Computed properties of Sc3Co4Zn (R-3m)

This crystal was modelled from Sc3Rh4Zn (R-3m) by replacing Rh by Co.

PBEsol: plane-wave DFT (GPAW), gave the structure
PET-OMat-S: machine-learned potential, relaxed for itself
HLE17: meta-GGA DFT (VASP), at the PBEsol geometry

Computing times, on virtual CPUs of a shared AMD EPYC server
Method | k-points | One run
PBEsol (GPAW) | 9×9×9 | 8.1 min on 8 CPUs
HLE17 (VASP) | 9×9×9 | not given
PET-OMat-S | n/a | under 1 s on 1 CPU
One run is the wall time to compute the 8-atom cell from scratch, at fixed geometry with those k-points, plus any analysis of its bands, orbitals and charges, which differs between methods.

The properties listed below are for a state with no moment on Co. HLE17 is the meta-GGA TPSS with its exchange raised by a quarter and its correlation halved, for band gaps. The density of states is a broadened average over interpolated bands, and can be 20% or more from the value at the Fermi level itself.

data_Sc3Co4Zn
_symmetry_space_group_name_H-M 'R-3m'
_symmetry_Int_Tables_number 166
_cell_length_a 4.257
_cell_length_b 4.257
_cell_length_c 20.797
_cell_angle_alpha 90
_cell_angle_beta 90
_cell_angle_gamma 120
loop_
_atom_site_label
_atom_site_fract_x
_atom_site_fract_y
_atom_site_fract_z
Sc1 0 0 0
Sc2 0 0 0.2439
Zn1 0 0 0.5
Co1 0 0 0.1243
Co2 0 0 0.3767

Property | Method and value
Formation energy (eV/atom) | PBEsol gives −0.282, PET-OMat-S gives −0.272
Volume per atom (Å³) | PBEsol gives 13.60, PET-OMat-S gives 14.20
Bulk modulus (GPa) | PET-OMat-S gives 123
Density of states at E_F (states/eV per atom) | PBEsol gives 0.53, HLE17 gives 0.44

It has no band gap in PBEsol, and the states at the Fermi level are mainly Co d.

At 0 K, PET-OMat-S finds no imaginary vibration in a supercell of 32 atoms.